Tetragonal Sr5Cd from first principles

Sr5Cd was derived from Sr5Ag (P4/mmm) by replacing Ag by Cd.

Our DFT code relaxed the cell in r2SCAN, with our DFT code's soft PAW datasets, plane waves to 500 eV, Gaussian smearing of 0.1 eV. A copy was also relaxed with the hybrid HSE06 (our DFT code), PBEsol (our DFT code) and the machine-learned potential SevenNet-0.

Computing times, on virtual CPUs of a shared AMD EPYC server
Method | k-points | One run
r2SCAN (our DFT code) | 10×10×3 | 57 s on 1 CPU
r2SCAN (VASP) | 10×10×3 | not given
PBEsol (our DFT code) | 10×10×3 | 31 s on 1 CPU
r2SCAN+D3(BJ)-ATM (our DFT code) | 10×10×3 | 35 s on 1 CPU
HSE06 (our DFT code) | 8×8×3 | 49 s on 6 CPUs
SevenNet-0 | n/a | under 1 s on 1 CPU
One run is the wall time to compute the 6-atom cell from scratch, at fixed geometry with those k-points, plus any analysis of its bands, orbitals and charges, which differs between methods.

HSE06 tends to make a metal's bands too wide and its moments too large, so a GGA is often nearer to measurement. The density of states is a broadened average over interpolated bands, and can be 20% or more from the value at the Fermi level itself.

Property | r2SCAN | HSE06 | PBEsol | SevenNet-0
Formation energy (eV/atom) | −0.109 | −0.093 | −0.100 | −0.123
Volume per atom (Å³) | 48.38 | 49.01 | 44.94 | 47.76
Bulk modulus (GPa) | n/a | n/a | 15 | 15
Density of states at E_F (states/eV per atom) | 1.18 | 1.04 | 1.19 | n/a
Shear modulus (GPa) | n/a | n/a | 8 | 8
Debye temperature from elasticity (K) | n/a | n/a | 144 | 144
Highest phonon at Γ (cm⁻¹) | n/a | 103 | 109 | 92

It has no band gap in r2SCAN, and the states at the Fermi level are mainly Sr d and Sr p. It has none in HSE06 either. Local-orbital LDA in the program SIESTA disagrees on the volume per atom, giving 39.88 Å³.

At 0 K, PBEsol finds no imaginary vibration at the zone centre.

The crystal is tetragonal, P4/mmm (No. 123), with a = 4.188 Å, c = 16.550 Å. Its sites are Sr 1a (0, 0, 0), 2g (0, 0, 0.3848), 2h (1/2, 1/2, 0.1913); Cd 1d (1/2, 1/2, 1/2).